Monoclinic CdMg3ZnO5 from first principles

CdMg3ZnO5 was built from CdZn4O5 (Cm; itself made from ZnO by substitution) by replacing 75% of the Zn by Mg in an ordered pattern.

How was it computed?
Quantum ESPRESSO relaxed the cell in PBE, with GBRV 1.5 ultrasoft PBE pseudopotentials, cutoffs of 45 Ry for the orbitals and 360 Ry for the density, and Gaussian smearing of 0.02 eV. A copy was also relaxed with the machine-learned potential SevenNet-0.

Computing times, on virtual CPUs of a shared server
Method | k-points | One run
PBE (Quantum ESPRESSO) | 8×8×8 | 2.8 min on 8 CPUs
SevenNet-0 | n/a | under 1 s on 1 CPU
One run is the wall time to compute the 10-atom cell from scratch, at fixed geometry with those k-points, plus any analysis of its bands, orbitals and charges, which differs between methods.

Where are the atoms?
{"space_group": "Cm (No. 8)", "abc_angstrom": [11.041, 3.324, 8.176], "angles": [90, 119.53, 90], "sites": [["O", "2a", 0.6061, 0, 0.1443], ["O", "2a", 0.1938, 0, 0.5232], ["O", "2a", 0.8198, 0, 0.9821], ["O", "2a", 0.4021, 0, 0.358], ["O", "2a", 0.9796, 0, 0.7457], ["Mg", "2a", 0.0066, 0, 0.0066], ["Zn", "2a", 0.5927, 0, 0.3824], ["Mg", "2a", 0.8075, 0, 0.2143], ["Mg", "2a", 0.3948, 0, 0.5972], ["Cd", "2a", 0.1969, 0, 0.7961]]}

What does the calculation predict?
Method | Band gap (eV) | Formation energy (eV/atom) | Volume per atom (Å³) | Bulk modulus (GPa)
PBE | 1.57 | −2.033 | 13.05 | n/a
SevenNet-0 | n/a | −2.079 | 13.14 | 111

In PBE the gap is nearly direct; the valence edge is mainly O p.

What is known of its stability?
At 0 K, SevenNet-0 finds no imaginary vibration in a supercell of 80 atoms. Its PBE energy of mixing from CdZn4O5 and CdMg4O5 in the Cm structure is −5 meV/atom.